Computed properties of Ge8S3Se3Te2 (Pm)

The starting structure is that of GeSe (Pnma), with 3/8 of the Se replaced by S and 1/4 of the Se replaced by Te in one ordered arrangement.

How was it computed?
We optimised the atoms and lattice with plane-wave rev-vdW-DF2 in VASP, keeping the symmetry. We then ran the hybrid HSE06@PBE (GPAW) on the result.

Computing times, on virtual CPUs of a shared server
Method | k-points | One run
rev-vdW-DF2 (VASP) | 7×8×2 | not given
revTPSS (VASP) | 7×8×2 | not given
HSE06@PBE (GPAW) | 4×4×1 | 2.2 min on 4 CPUs
One run is the wall time to compute the 16-atom cell from scratch, at fixed geometry with those k-points, plus any analysis of its bands, orbitals and charges, which differs between methods.

The HSE06@PBE k-mesh misses a band edge, which was reached by a step of 0.53 eV along the rev-vdW-DF2 bands. Spin-orbit coupling is left out of the properties listed below, though the crystal holds Te. The formation energy's elemental references include the S8 molecule. In rev-vdW-DF2, the conduction edge lies off the points of symmetry and was only roughly located, which at times puts the electron mass 10% or more off.

Where are the atoms?
The crystal is monoclinic, Pm (No. 6), with a = 4.459 Å, b = 3.897 Å, c = 21.907 Å, β = 90.0°. Its sites are S 1a (0.491, 0, 0.0629), 1b (0.519, 1/2, 0.9250), 1b (0.000, 1/2, 0.6832); Ge 1b (0.145, 1/2, 0.0470), 1a (0.921, 0, 0.4377), 1a (0.555, 0, 0.1730), 1b (0.366, 1/2, 0.3088), 1b (0.113, 1/2, 0.5741), 1a (0.866, 0, 0.9408), 1a (0.647, 0, 0.6965), 1b (0.401, 1/2, 0.8153); Se 1a (0.979, 0, 0.3212), 1a (0.503, 0, 0.5824), 1a (0.017, 0, 0.8264); Te 1b (0.486, 1/2, 0.4338), 1b (0.990, 1/2, 0.1718).

What does the calculation predict?
Band gap (eV): rev-vdW-DF2 gives 0.36, HSE06@PBE gives 0.66
Formation energy (eV/atom): rev-vdW-DF2 gives −0.233
Volume per atom (Å³): rev-vdW-DF2 gives 23.80
Harmonic-mean electron mass (m_e): rev-vdW-DF2 gives 0.262

In rev-vdW-DF2 the gap is nearly direct; the valence edge is mainly Te p, Se p and Ge s; the conduction edge is mainly Ge p. Local-orbital LDA in the program CP2K disagrees on the volume per atom, giving 22.02 Å³.